CrFe11Si4 (R-3m)

The starting structure is Materials Project mp-1226343.

Method
VASP relaxed the atoms and the lattice in PBE, with PBE PAW potentials (Si, Cr_pv, Fe_pv), a 520 eV cutoff, Gaussian smearing of 0.1 eV and 8×8×8 k-points along the computed cell's own vectors. The spins are collinear and spin–orbit coupling is left out, so no moment has an orbital part. An atom's moment is the part within a sphere round it, so the atoms' moments needn't add up to the cell's. In a test, such moments on V to Ni lay typically 0.2 to 0.4 μB from measured ordered moments. In a test, a search of spin orders like the one below ended with antiparallel spins for three in four known antiferromagnets, and with parallel ones for seven in eight ferromagnets.

Computing times, on virtual CPUs of a shared Intel Xeon server
Method | k-points | Work | Runs | Total CPU time
PBE (VASP) | 8×8×8 | 1 cell of 16 atoms, relaxed | 6 | 16 h
A total includes any relaxation, mostly from another method's geometry, and further runs for band edges, spin states, other properties or references, whose cells and meshes can differ.

The PBE formation energy is against the pure elements, each relaxed by the same method, and has no fitted corrections. In a test on known compounds, such values lay typically 0.05 eV per atom from measured enthalpies, and over 0.18 in one case of ten. It doesn't show whether the crystal is stable against other compounds.

Structure
The crystal is trigonal, R-3m (No. 166, hexagonal axes), with a = 3.953 Å, c = 38.697 Å. These and the sites are of the conventional cell, and the computed one has 16 atoms.

Element | Site | Position | Spin moment in PBE (μB)
Si | 6c | 0, 0, 0.1249 | −0.04
Si | 6c | 0, 0, 0.3751 | −0.01
Cr | 3a | 0, 0, 0 | −1.43
Fe | 6c | 0, 0, 0.4371 | 1.22
Fe | 6c | 0, 0, 0.1877 | 1.31
Fe | 6c | 0, 0, 0.0613 | 0.78
Fe | 6c | 0, 0, 0.3132 | 0.19
Fe | 6c | 0, 0, 0.2498 | 2.58
Fe | 3b | 0, 0, 1/2 | 2.56

Results
Property | Method and value
Net spin moment of the 16-atom cell | PBE gives 12.83 μB
Formation energy | PBE gives −0.308 eV/atom
Volume | PBE gives 10.91 Å³ per atom

In PBE the state given has antiparallel spins that don't cancel, and no gap or one of under 0.1 eV. Its spins started with sizes of 3 μB on Cr and 3 μB on some of the Fe. The crystal was first relaxed from a start with parallel spins, and two other patterns of signs were then tried at that geometry. The lower lay 6 meV per atom of Cr or Fe below the first state, so it was relaxed in its turn and is the one given. The first had parallel spins, with a net moment of 15.40 μB for this cell. So small a difference leaves the true order open. The relaxation kept the symmetry of the atoms and their starting spins. Any distortions of under 0.02 Å were then averaged out.